Computed properties of MgCdPb2N4 (I-4)

This crystal was modelled from CdSiP2 (I-42d) by replacing 50% of the Cd by Mg in an ordered pattern, then replacing Si by Pb, then replacing P by N.

Our DFT code relaxed the cell in r2SCAN, with our DFT code's soft PAW datasets, plane waves to 500 eV, Gaussian smearing of 0.1 eV. That geometry also served for the hybrid HSEsol+SOC (our DFT code). A copy was also relaxed with the hybrid HSE06 (our DFT code) and PBEsol (our DFT code).

Computing times, on virtual CPUs of a shared AMD EPYC server
Method | k-points | One run
r2SCAN (our DFT code) | 6×6×6 | 54 s on 1 CPU
PBEsol (our DFT code) | 6×6×6 | 34 s on 1 CPU
TPSS (VASP) | 6×6×6 | not given
TASK (VASP) | 6×6×6 | not given
HSEsol+SOC (our DFT code) | 4×4×4 | 2.4 min on 4 CPUs
HSE06 (our DFT code) | 6×6×6 | 48 s on 4 CPUs
One run is the wall time to compute the 8-atom cell from scratch, at fixed geometry with those k-points, plus any analysis of its bands, orbitals and charges, which differs between methods.

HSEsol is HSE06's screened hybrid on PBEsol in place of PBE.

Tetragonal, I-4 (No. 82), with a = 5.051 Å, c = 10.067 Å
Pb 2d (1/2, 0, 1/4), 2b (0, 0, 1/2)
N 8g (0.236, 0.252, 0.3686)
Mg 2c (0, 1/2, 1/4)
Cd 2a (0, 0, 0)

Mg has 4 N at 2.10 Å; Cd has 4 N at 2.26 Å; Pb has 4 N at 2.19 to 2.20 Å.

Method | Band gap (eV) | Formation energy (eV/atom) | Volume per atom (Å³) | Highest TO phonon at Γ (cm⁻¹)
r2SCAN | 0.00 | 0.277 | 16.05 | 544
HSE06 | 0.25 | 0.450 | 15.84 | n/a
PBEsol | 0.00 | 0.324 | 15.93 | 533
HSEsol+SOC | 0.17 | n/a | n/a | n/a

It has no band gap in r2SCAN. Local-orbital LDA in the program CP2K disagrees on the formation energy, giving 0.065 eV/atom.

At 0 K, r2SCAN finds no imaginary vibration at the zone centre. In r2SCAN it is unstable against its elements.